Sn2SbAsTe5 (P3m1)

This crystal was built from Ge2SbAsTe5 (P3m1; itself made from Ge2As2Te5 by substitution) by replacing Ge by Sn.

VASP relaxed the cell in rev-vdW-DF2, with PBE PAW potentials (As, Sn_d, Sb, Te), a 500 eV cutoff, Gaussian smearing of 0.1 eV. That geometry also served for LAK (VASP).

Computing times, on virtual CPUs of a shared server
Method | k-points | One run
rev-vdW-DF2 (VASP) | 9×9×2 | 3.6 min on 8 CPUs
LAK (VASP) | 9×9×2 | 7.6 min on 2 CPUs
One run is the wall time to compute the 9-atom cell from scratch, at fixed geometry with those k-points, plus any analysis of its bands, orbitals and charges, which differs between methods.

Spin-orbit coupling is left out of the properties listed below, though the crystal holds Te.

The crystal is trigonal (P3m1). Its primitive cell in JSON:
{"lattice_angstrom": [[-4.332, 0.0, 0.0], [2.166, -3.7516, 0.0], [0.0, 0.0, 17.225]], "species": ["Sn", "Sn", "As", "Sb", "Te", "Te", "Te", "Te", "Te"], "fractional": [[0.3333, 0.6667, 0.3927], [0.6667, 0.3333, 0.6175], [0.0, 0.0, 0.8304], [0.0, 0.0, 0.166], [0.6667, 0.3333, 0.2812], [0.3333, 0.6667, 0.067], [0.6667, 0.3333, 0.9149], [0.0, 0.0, 0.5038], [0.3333, 0.6667, 0.7266]]}

Sn has 6 Te at 3.13 to 3.18 Å; Sb has 6 Te at 3.03 to 3.19 Å.

Property | rev-vdW-DF2 | LAK
Band gap (eV) | 0.10 | 0.00
Formation energy (eV/atom) | −0.165 | n/a
Volume per atom (Å³) | 31.10 | n/a

The rev-vdW-DF2 gap is so narrow that the bands may be crossed or inverted.